Relaxed structures: Hf2InTe4

In Hf2InTe4, one Hf atom in 8 (site 1 of 2) was replaced by Ti, Nb or Ta. All runs used one cell of 28 atoms, in which the atoms and the lattice relaxed.

Ti substituting for Hf (site 1 of 2) in Hf2InTe4 (P2/m), 1 in 8, relaxed in r2SCAN:
{"group": "C2/m", "cell": {"a": 13.852, "b": 16.039, "c": 9.502, "beta": 119.62}, "sites": [["Hf", "2c", 0, 0, 0.5], ["Hf", "4h", 0, 0.2524, 0.5], ["Hf", "8j", 0.2468, 0.3762, 0.4998], ["In", "8j", 0.2492, 0.1255, 0.0015], ["Te", "4i", 0.2341, 0.5, 0.709], ["Te", "4i", 0.2395, 0, 0.7124], ["Te", "8j", 0.0112, 0.3779, 0.2908], ["Te", "8j", 0.0139, 0.1254, 0.2909], ["Te", "8j", 0.2395, 0.2499, 0.7115], ["Ti", "2d", 0, 0.5, 0.5]]}

Ti substituting for Hf (site 1 of 2) in Hf2InTe4 (P2/m), 1 in 8, relaxed in PBEsol:
{"group": "C2/m", "cell": {"a": 13.521, "b": 15.644, "c": 9.328, "beta": 119.39}, "sites": [["Hf", "2c", 0, 0, 0.5], ["Hf", "4h", 0, 0.2519, 0.5], ["Hf", "8j", 0.2482, 0.3758, 0.4999], ["In", "8j", 0.2498, 0.1253, 0.0009], ["Te", "4i", 0.2351, 0.5, 0.7143], ["Te", "4i", 0.2418, 0, 0.7193], ["Te", "8j", 0.0097, 0.3786, 0.2856], ["Te", "8j", 0.0114, 0.1255, 0.2834], ["Te", "8j", 0.2419, 0.2498, 0.7189], ["Ti", "2d", 0, 0.5, 0.5]]}

Nb substituting for Hf (site 1 of 2) in Hf2InTe4 (P2/m), 1 in 8, relaxed in r2SCAN:
{"group": "C2/m", "cell": {"a": 13.782, "b": 16.033, "c": 9.478, "beta": 119.02}, "sites": [["Hf", "2c", 0, 0, 0.5], ["Hf", "4h", 0, 0.2558, 0.5], ["Hf", "8j", 0.2344, 0.3812, 0.4974], ["In", "8j", 0.2347, 0.1304, 0.9923], ["Nb", "2d", 0, 0.5, 0.5], ["Te", "4i", 0.2357, 0.5, 0.7191], ["Te", "4i", 0.2398, 0, 0.7134], ["Te", "8j", 0.0052, 0.3771, 0.2798], ["Te", "8j", 0.0202, 0.1258, 0.2984], ["Te", "8j", 0.238, 0.2494, 0.7053]]}

Nb substituting for Hf (site 1 of 2) in Hf2InTe4 (P2/m), 1 in 8, relaxed in PBEsol:
{"group": "C2/m", "cell": {"a": 13.445, "b": 15.593, "c": 9.322, "beta": 118.93}, "sites": [["Hf", "2c", 0, 0, 0.5], ["Hf", "4h", 0, 0.2606, 0.5], ["Hf", "8j", 0.2365, 0.381, 0.4968], ["In", "8j", 0.2365, 0.1302, 0.9921], ["Nb", "2d", 0, 0.5, 0.5], ["Te", "4i", 0.2374, 0.5, 0.7245], ["Te", "4i", 0.2419, 0, 0.7219], ["Te", "8j", 0.0033, 0.379, 0.2713], ["Te", "8j", 0.018, 0.1273, 0.2935], ["Te", "8j", 0.2407, 0.2497, 0.7124]]}

Ta substituting for Hf (site 1 of 2) in Hf2InTe4 (P2/m), 1 in 8, relaxed in r2SCAN:
{"group": "C2/m", "cell": {"a": 13.767, "b": 16.009, "c": 9.493, "beta": 118.92}, "sites": [["Hf", "2c", 0, 0, 0.5], ["Hf", "4h", 0, 0.2547, 0.5], ["Hf", "8j", 0.2356, 0.3806, 0.4974], ["In", "8j", 0.2351, 0.1302, 0.9916], ["Ta", "2d", 0, 0.5, 0.5], ["Te", "4i", 0.2337, 0.5, 0.7167], ["Te", "4i", 0.2396, 0, 0.713], ["Te", "8j", 0.0055, 0.378, 0.2822], ["Te", "8j", 0.0198, 0.1257, 0.2973], ["Te", "8j", 0.238, 0.2493, 0.7058]]}

Ta substituting for Hf (site 1 of 2) in Hf2InTe4 (P2/m), 1 in 8, relaxed in PBEsol:
{"group": "C2/m", "cell": {"a": 13.448, "b": 15.588, "c": 9.335, "beta": 118.91}, "sites": [["Hf", "2c", 0, 0, 0.5], ["Hf", "4h", 0, 0.2586, 0.5], ["Hf", "8j", 0.2383, 0.38, 0.4973], ["In", "8j", 0.2379, 0.1295, 0.9922], ["Ta", "2d", 0, 0.5, 0.5], ["Te", "4i", 0.2361, 0.5, 0.7221], ["Te", "4i", 0.2417, 0, 0.7212], ["Te", "8j", 0.0041, 0.3794, 0.2744], ["Te", "8j", 0.0172, 0.1269, 0.2918], ["Te", "8j", 0.2408, 0.2496, 0.7133]]}
